Mg2PrNiAu (P4/nmm)

The starting structure is that of EuAu2Al2 (P4/nmm), with Eu replaced by Pr, the Au on one of its sites replaced by Ni, and Al replaced by Mg.

Method
VASP relaxed the atoms and the lattice in PBE, with PBE PAW potentials (Mg, Ni_pv, Pr_3, Au), a 520 eV cutoff, Gaussian smearing of 0.1 eV and 6×6×3 k-points along the computed cell's own vectors. The spins are collinear and spin–orbit coupling is left out, so no moment has an orbital part. An atom's moment is the part within a sphere round it, so the atoms' moments needn't add up to the cell's.

Computing times, on virtual CPUs of a shared Intel Xeon server
Method | k-points | Work | Runs | Total CPU time
PBE (VASP) | 6×6×3 | 1 cell of 10 atoms, relaxed | 10 | 2.9 h
A total includes any relaxation, mostly from another method's geometry, and further runs for band edges, spin states, other properties or references, whose cells and meshes can differ.

A machine-learned potential finds that the relaxed structure, once disturbed, distorts and gains about 93 meV per atom or more. The 4f electrons of Pr are frozen in the core, as in Pr³⁺, so no computed moment includes theirs. By Hund's rules the free ion has 3.2 μB, from spin and orbit together, and a crystal's field can lower that. The PBE formation energy is against the pure elements, each relaxed by the same method, and has no fitted corrections. In a test on known compounds, such values lay typically 0.05 eV per atom from measured enthalpies, and over 0.18 in one case of ten. It doesn't show whether the crystal is stable against other compounds.

Structure
The crystal is tetragonal, P4/nmm (No. 129, origin choice 1), with a = 4.246 Å, c = 11.802 Å. These and the sites are of the conventional cell, and the computed one has 10 atoms.

Element | Site | Position | Spin moment in PBE, without the 4f electrons of Pr (μB)
Mg | 2c | 0, 1/2, 0.1385 | 0.00
Mg | 2b | 0, 0, 1/2 | 0.00
Ni | 2c | 0, 1/2, 0.3571 | 0.00
Pr | 2c | 1/2, 0, 0.2679 | 0.00
Au | 2a | 0, 0, 0 | 0.00

Results
Net spin moment of the 10-atom cell, without the 4f electrons of Pr: PBE gives 0.00 μB
Formation energy: PBE gives −0.295 eV/atom
Volume: PBE gives 21.27 Å³ per atom

In PBE the state given has no atom with a moment of 0.1 μB or more, and no gap or one of under 0.1 eV. Its spins started with sizes of 1.5 μB on Ni. The crystal was first relaxed from a start with parallel spins, and two other patterns of signs were then tried at that geometry. Both ended with much the same moments as the first. An order that wasn't tried may lie lower. The relaxation kept the symmetry of the atoms and their starting spins. Any distortions of under 0.02 Å were then averaged out.